Relaxed structures: Ga2AlN3

Hydrostatic pressure was applied to Ga2AlN3. The atoms and the lattice relaxed at each pressure.

Ga2AlN3 (P3m1), at 3 GPa, relaxed in PBEsol (VASP):
{"group": "P3m1", "cell": {"a": 3.143, "c": 15.288}, "sites": [["Al", "1b", "1/3", "2/3", 0.6648], ["Al", "1c", "2/3", "1/3", 0.5035], ["Ga", "1b", "1/3", "2/3", 0.3375], ["Ga", "1b", "1/3", "2/3", 0.9992], ["Ga", "1c", "2/3", "1/3", 0.1684], ["Ga", "1c", "2/3", "1/3", 0.8298], ["N", "1b", "1/3", "2/3", 0.2103], ["N", "1b", "1/3", "2/3", 0.5414], ["N", "1b", "1/3", "2/3", 0.8719], ["N", "1c", "2/3", "1/3", 0.0411], ["N", "1c", "2/3", "1/3", 0.38], ["N", "1c", "2/3", "1/3", 0.7022]]}

Ga2AlN3 (P3m1), at 6 GPa, relaxed in PBEsol (VASP):
{"group": "P3m1", "cell": {"a": 3.128, "c": 15.214}, "sites": [["Al", "1b", "1/3", "2/3", 0.6648], ["Al", "1c", "2/3", "1/3", 0.5036], ["Ga", "1b", "1/3", "2/3", 0.3375], ["Ga", "1b", "1/3", "2/3", 0.9992], ["Ga", "1c", "2/3", "1/3", 0.1684], ["Ga", "1c", "2/3", "1/3", 0.8297], ["N", "1b", "1/3", "2/3", 0.2103], ["N", "1b", "1/3", "2/3", 0.5414], ["N", "1b", "1/3", "2/3", 0.8719], ["N", "1c", "2/3", "1/3", 0.0411], ["N", "1c", "2/3", "1/3", 0.3801], ["N", "1c", "2/3", "1/3", 0.7022]]}

Ga2AlN3 (P3m1), at 9 GPa, relaxed in PBEsol (VASP):
{"group": "P3m1", "cell": {"a": 3.114, "c": 15.145}, "sites": [["Al", "1b", "1/3", "2/3", 0.6648], ["Al", "1c", "2/3", "1/3", 0.5036], ["Ga", "1b", "1/3", "2/3", 0.3375], ["Ga", "1b", "1/3", "2/3", 0.9992], ["Ga", "1c", "2/3", "1/3", 0.1684], ["Ga", "1c", "2/3", "1/3", 0.8297], ["N", "1b", "1/3", "2/3", 0.2103], ["N", "1b", "1/3", "2/3", 0.5413], ["N", "1b", "1/3", "2/3", 0.8719], ["N", "1c", "2/3", "1/3", 0.0411], ["N", "1c", "2/3", "1/3", 0.3801], ["N", "1c", "2/3", "1/3", 0.7021]]}
